Ag2CdSiSSe3 (Cm)

The starting structure is a calculated one from the Open Quantum Materials Database.

How was it computed?
The geometry is from HSE06 (our DFT code, 420 eV cutoff) under symmetry constraints. Values from r2SCAN (our DFT code) and the machine-learned potential PET-OMat-S follow a separate relaxation.

Computing times, on virtual CPUs of a shared AMD EPYC server
Method | k-points | One run
HSE06 (our DFT code) | 5×5×5 | 2 min on 4 CPUs
HSE06 (VASP) | 3×3×3 | not given
r2SCAN (our DFT code) | 5×5×5 | 2.2 min on 1 CPU
MS0 (VASP) | 5×5×5 | not given
r2SCAN+D3(BJ)-ATM (our DFT code) | 5×5×5 | 62 s on 1 CPU
HISS (our DFT code) | 3×3×3 | 89 s on 1 CPU
PET-OMat-S | n/a | under 1 s on 1 CPU
One run is the wall time to compute the 8-atom cell from scratch, at fixed geometry with those k-points, plus any analysis of its bands, orbitals and charges, which differs between methods. Semilocal runs correct the energies, forces and stresses of HSE06 (VASP) for a coarse k-mesh, and a single run's time leaves them out.

The formation energy's elemental references include the S8 molecule.

Where are the atoms?
The crystal is monoclinic (Cm). Its primitive cell in extended XYZ format, in Å:
8
Lattice="4.0531 -4.1057 0.0017 4.0531 4.1057 0.0017 -4.0068 0 6.0103" pbc="T T T"
Si 6.163 0 2.91
S -0.216 0 1.644
Se 4.345 0 1.513
Se 2.064 -2.293 4.302
Se 2.064 2.293 4.302
Ag 0.023 -2.174 6.011
Ag 0.023 2.174 6.011
Cd 2.057 0 2.927

What does the calculation predict?
Property | Method and value
Band gap (eV) | HSE06 gives 1.46, r2SCAN gives 0.89
Formation energy (eV/atom) | HSE06 gives −0.494, r2SCAN gives −0.472, PET-OMat-S gives −0.383
Volume per atom (Å³) | HSE06 gives 25.01, r2SCAN gives 24.77, PET-OMat-S gives 25.50
Bulk modulus (GPa) | PET-OMat-S gives 49
Harmonic-mean electron mass (m_e) | r2SCAN gives 0.144
Shear modulus (GPa) | PET-OMat-S gives 16

In HSE06 the gap is indirect; the conduction edge is mainly Se s, Cd s and Ag s. Local-orbital LDA in the program CP2K disagrees on the band gap, giving 0.18 eV. PBEsol in our DFT code disagrees on the band gap, giving 0.42 eV.

What is known of its stability?
At 0 K, PBEsol in our DFT code finds no imaginary vibration at the zone centre.